Crystal record: Cs2InBiBr4Cl2 (I4/mmm)

Cs2InBiBr4Cl2 was built from Cs2InBiCl6 (Fm-3m) by replacing 66.7% of the Cl by Br in an ordered pattern.

PBE: plane-wave DFT (Quantum ESPRESSO), gave the structure
HSE06: hybrid DFT (VASP), at the PBE geometry
PET-OMat-S: machine-learned potential, relaxed for itself

Computing times, on virtual CPUs of a shared server
Method | k-points | One run
PBE (Quantum ESPRESSO) | 4×4×4 | 3.6 min on 6 CPUs
r2SCAN (GPAW) | 4×4×4 | not given
HSE06 (VASP) | 2×2×2 | not given
PET-OMat-S | n/a | under 1 s on 1 CPU
One run is the wall time to compute the 10-atom cell from scratch, at fixed geometry with those k-points, plus any analysis of its bands, orbitals and charges, which differs between methods.

A machine-learned potential finds that this structure, once disturbed, distorts and gains at least 14 meV per atom. Spin-orbit coupling is left out of the properties listed below, though the crystal holds Bi. The formation energy's elemental references include the Br2 molecule.

The crystal is tetragonal (I4/mmm). Its primitive cell in POSCAR format:
Cs2InBiBr4Cl2
1.0
0 5.7188 5.9996
5.9996 0 5.9996
5.9996 5.7188 0
Br Cl In Cs Bi
4 2 1 2 1
Direct
0.7588 0.2412 0.2412
0.2412 0.2412 0.7588
0.2412 0.7588 0.7588
0.7588 0.7588 0.2412
0.2389 0.7611 0.2389
0.7611 0.2389 0.7611
0.5 0.5 0.5
0.75 0.75 0.75
0.25 0.25 0.25
0 0 0

Property | Method and value
Band gap (eV) | PBE gives 0.95, HSE06 gives 1.38
Formation energy (eV/atom) | PBE gives −1.355, PET-OMat-S gives −1.419
Volume per atom (Å³) | PBE gives 41.17, PET-OMat-S gives 41.40

In PBE the gap is direct; the valence edge is mainly In s and Br p; the conduction edge is mainly Bi p and In p. Local-orbital PBE+SOC in the program SIESTA disagrees on the band gap, giving 0.11 eV.

At 0 K, PET-OMat-S finds it unstable, with imaginary vibration at the zone centre (down to 33i cm⁻¹).